Relaxed structures: InGaAlAs3

One point defect at a time was put into InGaAlAs3: Al vacancy (site 2 of 2); Al-on-Ga antisite (site 2 of 2); In-on-As antisite (site 3 of 6). The perfect cell has 24 atoms. Its lattice was held, and the atoms relaxed.

InGaAlAs3 (P1), relaxed in PBEsol (VASP):
24
Lattice="-2.3644 4.1113 6.7035 2.3644 4.1113 -6.7035 -10.6858 2.0557 -0.0163" pbc="T T T"
As -4.62 4.11 -4.153
As -8.434 6.166 -4.245
In -5.957 6.166 -3.366
Al -2.319 4.112 -3.336
As -9.624 4.112 -0.9
As -9.624 8.223 -0.9
As -5.805 2.054 -0.797
As -2.375 4.113 -0.841
As -5.805 6.165 -0.797
Ga -3.501 2.057 0.018
In -7.144 4.11 -0.019
Al -0.054 4.112 -0.02
Ga -3.501 6.168 0.018
In -7.144 8.221 -0.019
As -3.561 2.057 2.509
As -10.798 6.166 2.458
As -3.561 6.168 2.509
As -6.984 4.11 2.551
Ga -1.241 2.055 3.327
In -8.321 6.166 3.338
Ga -1.241 6.167 3.327
Al -4.683 4.112 3.368
As -4.739 4.113 5.863
Al -2.418 4.112 6.684

A neutral Al vacancy (site 2 of 2) in InGaAlAs3 (P1), 24-atom cell, relaxed in PBEsol (VASP):
23
Lattice="-2.3644 4.1113 6.7035 2.3644 4.1113 -6.7035 -10.6858 2.0557 -0.0163" pbc="T T T"
As -8.416 6.137 -4.252
As -1.263 6.081 -4.185
As -4.04 4.1 -3.929
In -5.872 6.015 -3.423
Ga 1.108 6.148 -3.375
As -2.472 4.112 -1.013
As -9.66 4.114 -0.911
As -9.615 8.215 -0.876
As -2.432 8.214 -0.86
As -5.815 2.032 -0.81
As -5.82 6.195 -0.813
Al -0.155 4.116 -0.082
Ga -3.492 2.094 0.038
In -7.16 4.115 -0.02
Ga -3.506 6.119 0.044
Al -0.1 8.215 -0.039
In -7.148 8.224 0.175
As -10.83 6.198 2.43
As -3.694 6.276 2.517
As -7.021 4.116 2.576
Al -4.66 4.11 3.332
Ga -1.345 6.187 3.304
In -8.272 6.319 3.273

A neutral Al-on-Ga antisite (site 2 of 2) in InGaAlAs3 (P1), 24-atom cell, relaxed in PBEsol (VASP):
24
Lattice="-2.3644 4.1113 6.7035 2.3644 4.1113 -6.7035 -10.6858 2.0557 -0.0163" pbc="T T T"
As -4.621 4.111 -4.152
As -8.436 6.167 -4.246
In -5.96 6.166 -3.365
Al -2.318 4.11 -3.335
As -9.619 4.111 -0.897
As -9.624 8.224 -0.899
As -5.804 2.054 -0.798
As -2.375 4.112 -0.842
As -5.802 6.166 -0.796
Ga -3.5 2.057 0.017
In -7.141 4.111 -0.018
Al -0.053 4.11 -0.021
Al -3.499 6.168 0.017
In -7.145 8.221 -0.019
As -3.562 2.057 2.51
As -10.8 6.167 2.457
As -3.563 6.168 2.508
As -6.985 4.109 2.552
Ga -1.242 2.056 3.327
In -8.322 6.165 3.337
Ga -1.243 6.167 3.33
Al -4.683 4.115 3.369
As -4.739 4.113 5.862
Al -2.417 4.114 6.682

A neutral In-on-As antisite (site 3 of 6) in InGaAlAs3 (P1), 24-atom cell, spin-polarized, relaxed in PBEsol (VASP):
24
Lattice="-2.3644 4.1113 6.7035 2.3644 4.1113 -6.7035 -10.6858 2.0557 -0.0163" pbc="T T T"
As -8.526 6.164 -4.301
As -4.628 4.139 -4.17
In -6.088 6.17 -3.433
Al -2.305 4.111 -3.339
As -9.608 4.103 -0.879
As -9.728 8.246 -0.927
As -5.808 2.034 -0.792
As -2.315 4.067 -0.841
In -5.638 6.195 -0.746
In -7.288 8.248 -0.053
Ga -3.496 2.048 0.017
In -7.186 4.071 -0.004
Al -0.024 4.087 -0.009
Ga -3.29 6.147 0.094
As -3.573 2.06 2.497
As -10.789 6.172 2.465
As -6.995 4.098 2.568
As -3.517 6.159 2.555
Ga -1.258 2.07 3.308
In -8.311 6.181 3.336
Al -4.68 4.109 3.363
Ga -1.227 6.156 3.372
As -4.725 4.136 5.843
Al -2.45 4.148 6.653
